Mn3Co2Ni (P-3m1)

This crystal was modelled from Fe3Co2Ni (P-3m1; itself made from CoFe by substitution) by replacing Fe by Mn.

We optimised the atoms and lattice with plane-wave PBE in Quantum ESPRESSO, keeping the symmetry. For comparison we relaxed it with the machine-learned potential SevenNet-0 and LDA (VASP).

Computing times, on virtual CPUs of a shared server
Method | k-points | One run
PBE (Quantum ESPRESSO) | 12×12×8 | 3.6 min on 16 CPUs
LDA (VASP) | 12×12×8 | not given
r2SCAN (VASP) | 12×12×8 | not given
SevenNet-0 | n/a | under 1 s on 1 CPU
One run is the wall time to compute the 6-atom cell from scratch, at fixed geometry with those k-points, plus any analysis of its bands, orbitals and charges, which differs between methods.

The density of states is a broadened average over interpolated bands, and can be 20% or more from the value at the Fermi level itself. The formation energy's elemental references include antiferromagnetic fcc Mn. The spins were started parallel, and another order may lie lower.

The crystal is trigonal (P-3m1). Its primitive cell in fractional coordinates:
a, b, c = 4.07, 4.07, 4.991 Å; α, β, γ = 90°, 90°, 120°
Mn 0 0 0
Mn 0.3333 0.6667 0.6711
Mn 0.6667 0.3333 0.3289
Co 0.3333 0.6667 0.1683
Co 0.6667 0.3333 0.8317
Ni 0 0 0.5

At 0 K, SevenNet-0 finds no imaginary vibration in a supercell of 48 atoms.

Property | PBE | SevenNet-0 | LDA
Formation energy (eV/atom) | −0.019 | −0.018 | n/a
Spin moment per atom (μB) | 2.19 | n/a | 1.97
Volume per atom (Å³) | 11.93 | 12.37 | 10.86
Bulk modulus (GPa) | n/a | 123 | n/a
Density of states at E_F (states/eV per atom) | 0.72 | n/a | 1.48

It has no band gap in PBE, and the states at the Fermi level are mainly Mn d and Co d.